Relaxed structures: TaWO4

The amount of Br in TaWO4 was varied, by putting it in place of one O atom (next to 2 Ta and 1 W) in cells of 48, 24 and 12 atoms. In each cell the atoms and the lattice relaxed.

TaWO4 (Cmmm), relaxed in r2SCAN (our DFT code):
{"group": "Cmmm", "cell": {"a": 7.015, "b": 7.055, "c": 2.756}, "sites": [["O", "4h", 0.2201, 0, 0.5], ["O", "4i", 0, 0.2844, 0], ["Ta", "2a", 0, 0, 0], ["W", "2c", 0, 0.5, 0.5]]}

TaWO4 (Cmmm), relaxed in WC (GPAW):
{"group": "Cmmm", "cell": {"a": 7.002, "b": 7.038, "c": 2.765}, "sites": [["O", "4h", 0.2189, 0, 0.5], ["O", "4i", 0, 0.2866, 0], ["Ta", "2a", 0, 0, 0], ["W", "2c", 0, 0.5, 0.5]]}

TaWO4 (Cmmm), relaxed in r2SCAN+rVV10 (our DFT code):
{"group": "Cmmm", "cell": {"a": 7.003, "b": 7.043, "c": 2.749}, "sites": [["O", "4h", 0.2203, 0, 0.5], ["O", "4i", 0, 0.2842, 0], ["Ta", "2a", 0, 0, 0], ["W", "2c", 0, 0.5, 0.5]]}

Br substituting for O (next to 2 Ta and 1 W) in TaWO4 (Cmmm), 3.12% Br, relaxed in r2SCAN (our DFT code):
{"group": "Fmm2", "cell": {"a": 11.162, "b": 14.054, "c": 14.285}, "sites": [["Br", "4a", 0, 0, 0.264], ["O", "4a", 0, 0, 0.4928], ["O", "4a", 0, 0, 0.7655], ["O", "4a", 0, 0, 0.9709], ["O", "8b", 0.25, 0.25, 0.0138], ["O", "8b", 0.25, 0.25, 0.2332], ["O", "8c", 0, 0.2461, 0.234], ["O", "8c", 0, 0.2472, 0.5147], ["O", "8d", 0.2365, 0, 0.9914], ["O", "8d", 0.2456, 0, 0.267], ["O", "16e", 0.1239, 0.1096, 0.1154], ["O", "16e", 0.1244, 0.1437, 0.8745], ["O", "16e", 0.1266, 0.1423, 0.3823], ["O", "16e", 0.127, 0.1054, 0.6261], ["Ta", "8d", 0.1298, 0, 0.8718], ["Ta", "8d", 0.1393, 0, 0.3917], ["Ta", "16e", 0.1251, 0.2496, 0.6234], ["W", "4a", 0, 0, 0.1021], ["W", "4a", 0, 0, 0.629], ["W", "8b", 0.25, 0.25, 0.3743], ["W", "8c", 0, 0.2492, 0.374], ["W", "8d", 0.2443, 0, 0.1289]]}

Br substituting for O (next to 2 Ta and 1 W) in TaWO4 (Cmmm), 3.12% Br, relaxed in PBE (our DFT code):
{"group": "Fmm2", "cell": {"a": 11.248, "b": 14.155, "c": 14.377}, "sites": [["Br", "4a", 0, 0, 0.2633], ["O", "4a", 0, 0, 0.4916], ["O", "4a", 0, 0, 0.7654], ["O", "4a", 0, 0, 0.9705], ["O", "8b", 0.25, 0.25, 0.0149], ["O", "8b", 0.25, 0.25, 0.2328], ["O", "8c", 0, 0.2464, 0.234], ["O", "8c", 0, 0.2478, 0.5161], ["O", "8d", 0.2369, 0, 0.9894], ["O", "8d", 0.2458, 0, 0.2677], ["O", "16e", 0.1243, 0.1088, 0.1158], ["O", "16e", 0.1246, 0.1442, 0.8738], ["O", "16e", 0.1263, 0.1428, 0.3819], ["O", "16e", 0.1264, 0.1052, 0.6266], ["Ta", "8d", 0.1281, 0, 0.8707], ["Ta", "8d", 0.1369, 0, 0.3917], ["Ta", "16e", 0.1251, 0.2499, 0.624], ["W", "4a", 0, 0, 0.1018], ["W", "4a", 0, 0, 0.6283], ["W", "8b", 0.25, 0.25, 0.3752], ["W", "8c", 0, 0.2492, 0.3744], ["W", "8d", 0.2455, 0, 0.1284]]}

Br substituting for O (next to 2 Ta and 1 W) in TaWO4 (Cmmm), 6.25% Br, relaxed in r2SCAN (our DFT code):
{"group": "Imm2", "cell": {"a": 6.878, "b": 11.566, "c": 7.245}, "sites": [["Br", "2a", 0, 0, 0.7757], ["O", "2a", 0, 0, 0.1811], ["O", "2b", 0, 0.5, 0.2228], ["O", "2b", 0, 0.5, 0.787], ["O", "4d", 0, 0.2562, 0.7802], ["O", "4d", 0, 0.2649, 0.2293], ["O", "8e", 0.2021, 0.1249, 0.4887], ["O", "8e", 0.2162, 0.3769, 0.523], ["Ta", "4d", 0, 0.1572, 0.0094], ["Ta", "4d", 0, 0.3794, 0.0039], ["W", "2a", 0, 0, 0.43], ["W", "2b", 0, 0.5, 0.5099], ["W", "4d", 0, 0.2592, 0.5005]]}

Br substituting for O (next to 2 Ta and 1 W) in TaWO4 (Cmmm), 6.25% Br, relaxed in PBE (our DFT code):
{"group": "Imm2", "cell": {"a": 6.99, "b": 11.556, "c": 7.28}, "sites": [["Br", "2a", 0, 0, 0.7769], ["O", "2a", 0, 0, 0.1849], ["O", "2b", 0, 0.5, 0.225], ["O", "2b", 0, 0.5, 0.7858], ["O", "4d", 0, 0.2508, 0.7814], ["O", "4d", 0, 0.2635, 0.2304], ["O", "8e", 0.2086, 0.1248, 0.4837], ["O", "8e", 0.214, 0.3752, 0.5165], ["Ta", "4d", 0, 0.1539, 0.0151], ["Ta", "4d", 0, 0.3802, 0.0054], ["W", "2a", 0, 0, 0.4402], ["W", "2b", 0, 0.5, 0.5092], ["W", "4d", 0, 0.2542, 0.5063]]}

Br substituting for O (next to 2 Ta and 1 W) in TaWO4 (Cmmm), 6.25% Br, relaxed in r2SCAN+rVV10 (our DFT code):
{"group": "Imm2", "cell": {"a": 6.856, "b": 11.553, "c": 7.227}, "sites": [["Br", "2a", 0, 0, 0.7754], ["O", "2a", 0, 0, 0.1799], ["O", "2b", 0, 0.5, 0.2232], ["O", "2b", 0, 0.5, 0.7868], ["O", "4d", 0, 0.2564, 0.7799], ["O", "4d", 0, 0.2652, 0.2293], ["O", "8e", 0.2018, 0.1249, 0.4889], ["O", "8e", 0.2162, 0.3772, 0.5238], ["Ta", "4d", 0, 0.1572, 0.0092], ["Ta", "4d", 0, 0.3794, 0.0039], ["W", "2a", 0, 0, 0.429], ["W", "2b", 0, 0.5, 0.5099], ["W", "4d", 0, 0.2593, 0.5003]]}

Br substituting for O (next to 2 Ta and 1 W) in TaWO4 (Cmmm), 12.5% Br, relaxed in r2SCAN (our DFT code):
12
Lattice="0 0 5.6089 4.294 -3.4054 2.8045 4.294 3.4054 2.8045" pbc="T T T"
O 1.87 0 1.402
O 4.293 -1.363 2.848
Ta 0.236 0 2.772
O 4.293 1.363 2.848
O 1.822 0 4.207
W 3.726 0 4.207
O 4.293 -1.363 5.565
Ta 0.236 0 5.641
O 4.293 1.363 5.565
W 3.795 0 7.011
Br 6.58 0 7.011
O 7.501 0 9.816

Br substituting for O (next to 2 Ta and 1 W) in TaWO4 (Cmmm), 12.5% Br, relaxed in PBE (our DFT code):
12
Lattice="0 0 5.6178 4.2739 -3.4601 2.8089 4.2739 3.4601 2.8089" pbc="T T T"
O 1.846 0 1.404
O 4.268 -1.399 2.831
Ta 0.227 0 2.837
O 4.268 1.399 2.831
O 1.864 0 4.213
W 3.77 0 4.213
O 4.268 -1.399 5.596
Ta 0.227 0 5.59
O 4.268 1.399 5.596
W 3.787 0 7.022
Br 6.57 0 7.022
O 7.376 0 9.831

Br substituting for O (next to 2 Ta and 1 W) in TaWO4 (Cmmm), 12.5% Br, relaxed in WC (GPAW):
12
Lattice="0 0 5.5882 4.1218 -3.4549 2.7941 4.1218 3.4549 2.7941" pbc="T T T"
O 1.769 0 1.397
O 4.12 -1.415 2.804
O 4.12 1.415 2.804
Ta 0.197 0 2.873
O 1.844 0 4.191
W 3.733 0 4.191
Ta 0.197 0 5.51
O 4.12 -1.415 5.578
O 4.12 1.415 5.578
W 3.684 0 6.985
Br 6.335 0 6.985
O 6.981 0 9.779

Br substituting for O (next to 2 Ta and 1 W) in TaWO4 (Cmmm), 12.5% Br, relaxed in r2SCAN+rVV10 (our DFT code):
12
Lattice="0 0 5.5914 4.2579 -3.4046 2.7957 4.2579 3.4046 2.7957" pbc="T T T"
O 1.853 0 1.398
O 4.264 -1.368 2.836
Ta 0.225 0 2.772
O 4.264 1.368 2.836
O 1.814 0 4.194
W 3.715 0 4.194
O 4.264 -1.368 5.551
Ta 0.225 0 5.615
O 4.264 1.368 5.551
W 3.774 0 6.989
Br 6.517 0 6.989
O 7.399 0 9.785
